Orthorhombic MgZn4SSe4 from first principles

This crystal was derived from MgCd4SSe4 (Imm2; itself made from CdSe by substitution) by replacing Cd by Zn.

How was it computed?
We optimised the atoms and lattice with plane-wave PBEsol in VASP, keeping the symmetry. We then ran mBJ (VASP) on the result.

Computing times, on virtual CPUs of a shared server
Method | k-points | One run
PBEsol (VASP) | 6×6×6 | 3.5 min on 2 CPUs
mBJ (VASP) | 6×6×6 | 5.8 min on 2 CPUs
One run is the wall time to compute the 10-atom cell from scratch, at fixed geometry with those k-points, plus any analysis of its bands, orbitals and charges, which differs between methods.

The formation energy's elemental references include the S8 molecule.

Where are the atoms?
The crystal is orthorhombic (Imm2). Its primitive cell in JSON:
{"lattice_angstrom": [[0.0, -3.9814, 0.0], [-3.9947, 0.0, 0.0], [1.9973, -1.9907, -14.1113]], "species": ["Mg", "S", "Se", "Se", "Se", "Se", "Zn", "Zn", "Zn", "Zn"], "fractional": [[0.1955, 0.8045, 0.609], [0.1455, 0.3545, 0.709], [0.9512, 0.5488, 0.0976], [0.3514, 0.1486, 0.2973], [0.7515, 0.7485, 0.497], [0.5509, 0.9491, 0.8981], [0.001, 0.999, 0.998], [0.4011, 0.5989, 0.1978], [0.8012, 0.1988, 0.3976], [0.6007, 0.3993, 0.7986]]}

What does the calculation predict?
Property | Method and value
Band gap (eV) | PBEsol gives 1.47, mBJ gives 3.07
Formation energy (eV/atom) | PBEsol gives −0.801
Volume per atom (Å³) | PBEsol gives 22.44

In PBEsol the gap is direct; the valence edge is mainly Se p; the conduction edge is mainly Zn s and Se s. The machine-learned potential PET-MAD-S 1.6+D3(BJ) disagrees on the formation energy, giving −1.017 eV/atom.

What is known of its stability?
At 0 K, the machine-learned potential PET-MAD-S 1.6+D3(BJ) finds no imaginary vibration in a supercell of 40 atoms.